Relaxed structures: GaAlO3

The Al and Ga atoms of GaAlO3 were arranged in different patterns on the sites that they share. All patterns used one cell of 20 atoms with 8 of these sites, and the atoms and the lattice relaxed.

GaAlO3 (R3), relaxed in PBE (VASP):
{"group": "R3", "cell": {"a": 4.939, "c": 26.736}, "sites": [["Al", "3a", 0, 0, 0.0522], ["Al", "3a", 0, 0, 0.199], ["Al", "3a", 0, 0, 0.4492], ["Al", "3a", 0, 0, 0.9487], ["Ga", "3a", 0, 0, 0.3037], ["Ga", "3a", 0, 0, 0.5534], ["Ga", "3a", 0, 0, 0.6989], ["Ga", "3a", 0, 0, 0.8035], ["O", "9b", 0.0169, 0.6692, 0.4163], ["O", "9b", 0.0377, 0.3544, 0.1657], ["O", "9b", 0.0377, 0.6839, 0.9156], ["O", "9b", 0.0423, 0.3718, 0.6662]]}

GaAlO3 (R-3), relaxed in PBE (VASP):
{"group": "R-3", "cell": {"a": 4.935, "c": 26.794}, "sites": [["Al", "6c", 0, 0, 0.0747], ["Al", "6c", 0, 0, 0.1758], ["Ga", "6c", 0, 0, 0.3215], ["Ga", "6c", 0, 0, 0.4285], ["O", "18f", 0.0127, 0.7066, 0.8739], ["O", "18f", 0.0129, 0.316, 0.6239]]}
